Relaxed structures: YTaBi2O8

The Y and Bi atoms of YTaBi2O8 were arranged in different patterns on the sites that they share. All patterns used one cell of 24 atoms with 6 of these sites, and the atoms and the lattice relaxed.

YTaBi2O8 (Cmmm), relaxed in r2SCAN:
{"group": "Cmmm", "cell": {"a": 7.06, "b": 7.094, "c": 6.825}, "sites": [["Bi", "4l", 0, 0.5, 0.2552], ["O", "4i", 0, 0.3148, 0], ["O", "4j", 0, 0.285, 0.5], ["O", "8o", 0.1837, 0, 0.2788], ["Ta", "2d", 0, 0, 0.5], ["Y", "2a", 0, 0, 0]]}

YTaBi2O8 (Cmmm), relaxed in PBEsol:
{"group": "Cmmm", "cell": {"a": 7.055, "b": 7.099, "c": 6.796}, "sites": [["Bi", "4l", 0, 0.5, 0.2549], ["O", "4i", 0, 0.313, 0], ["O", "4j", 0, 0.2842, 0.5], ["O", "8o", 0.1832, 0, 0.2777], ["Ta", "2d", 0, 0, 0.5], ["Y", "2a", 0, 0, 0]]}

YTaBi2O8 (Cmm2), relaxed in r2SCAN:
{"group": "Cmm2", "cell": {"a": 7.017, "b": 7.035, "c": 6.893}, "sites": [["Bi", "2a", 0, 0, 0.0115], ["Bi", "2b", 0, 0.5, 0.2619], ["O", "4d", 0.1893, 0, 0.7001], ["O", "4d", 0.1931, 0, 0.2749], ["O", "4e", 0, 0.2907, 0.4872], ["O", "4e", 0, 0.3174, 0.0239], ["Ta", "2a", 0, 0, 0.5047], ["Y", "2b", 0, 0.5, 0.7497]]}

YTaBi2O8 (Cmm2), relaxed in PBEsol:
{"group": "Cmm2", "cell": {"a": 7.015, "b": 7.031, "c": 6.859}, "sites": [["Bi", "2a", 0, 0, 0.0058], ["Bi", "2b", 0, 0.5, 0.2617], ["O", "4d", 0.189, 0, 0.7032], ["O", "4d", 0.1922, 0, 0.2759], ["O", "4e", 0, 0.2902, 0.4899], ["O", "4e", 0, 0.3168, 0.0211], ["Ta", "2a", 0, 0, 0.5035], ["Y", "2b", 0, 0.5, 0.7489]]}

YTaBi2O8 (Imm2), relaxed in PBEsol:
{"group": "Imm2", "cell": {"a": 7.031, "b": 7.045, "c": 13.643}, "sites": [["Bi", "2a", 0, 0, 0.5012], ["Bi", "2b", 0, 0.5, 0.1315], ["Bi", "2b", 0, 0.5, 0.6284], ["Bi", "2b", 0, 0.5, 0.8762], ["O", "4c", 0.1824, 0, 0.3519], ["O", "4c", 0.1831, 0, 0.8595], ["O", "4c", 0.1917, 0, 0.1351], ["O", "4c", 0.1937, 0, 0.6417], ["O", "4d", 0, 0.2868, 0.7418], ["O", "4d", 0, 0.2902, 0.2451], ["O", "4d", 0, 0.3114, 0.0127], ["O", "4d", 0, 0.3163, 0.5083], ["Ta", "2a", 0, 0, 0.2462], ["Ta", "2a", 0, 0, 0.753], ["Y", "2a", 0, 0, 0.998], ["Y", "2b", 0, 0.5, 0.3732]]}

YTaBi2O8 (Immm), relaxed in PBEsol:
{"group": "Immm", "cell": {"a": 7.023, "b": 7.142, "c": 13.578}, "sites": [["Bi", "2a", 0, 0, 0], ["Bi", "2c", 0, 0, 0.5], ["Bi", "4j", 0, 0.5, 0.3698], ["O", "4e", 0.1807, 0.5, 0.5], ["O", "4f", 0.2008, 0.5, 0], ["O", "8l", 0, 0.1818, 0.3701], ["O", "8l", 0, 0.1877, 0.1451], ["O", "8m", 0.216, 0.5, 0.2489], ["Ta", "4i", 0, 0, 0.2444], ["Y", "4j", 0, 0.5, 0.1266]]}
